Computed properties of RuNiGe2 (P4/mmm)

This crystal was built from RuCoGe2 (P4/mmm; itself made from CoSi by substitution) by replacing Co by Ni.

The geometry is from PBE (VASP, 500 eV cutoff) under symmetry constraints. Single-point runs followed with r2SCAN (VASP). Values from the machine-learned potential PET-OMat-S follow a separate relaxation.

Computing times, on virtual CPUs of a shared server
Method | k-points | One run
PBE (VASP) | 12×12×6 | 68 s on 1 CPU
r2SCAN (VASP) | 12×12×6 | 3 min on 1 CPU
PET-OMat-S | n/a | under 1 s on 1 CPU
One run is the wall time to compute the 4-atom cell from scratch, at fixed geometry with those k-points, plus any analysis of its bands, orbitals and charges, which differs between methods.

The density of states is a broadened average over interpolated bands, and can be 20% or more from the value at the Fermi level itself. The properties listed below are for a state with no moment on Ni. The Fermi velocity is from interpolated bands, which at times puts it 10 to 20% too low.

The crystal is tetragonal (P4/mmm). Its primitive cell in JSON:
{"lattice_angstrom": [[3.051, 0.0, 0.0], [0.0, 3.051, 0.0], [0.0, 0.0, 5.8217]], "species": ["Ni", "Ge", "Ge", "Ru"], "fractional": [[0.0, 0.0, 0.5], [0.5, 0.5, 0.2603], [0.5, 0.5, 0.7397], [0.0, 0.0, 0.0]]}

At 0 K, PBE finds no imaginary vibration at the zone centre, though PET-OMat-S finds a vibration that is very soft or unstable.

Property | Method and value
Formation energy (eV/atom) | PBE gives −0.117, PET-OMat-S gives −0.109
Volume per atom (Å³) | PBE gives 13.55, PET-OMat-S gives 13.55
Bulk modulus (GPa) | PET-OMat-S gives 164
Density of states at E_F (states/eV per atom) | PBE gives 0.55, r2SCAN gives 0.49
Highest phonon at Γ (cm⁻¹) | PBE gives 245, PET-OMat-S gives 247
Mean Fermi velocity (10⁵ m/s) | PBE gives 4.0, r2SCAN gives 4.4

It has no band gap in PBE, and the states at the Fermi level are mainly Ni d and Ru d.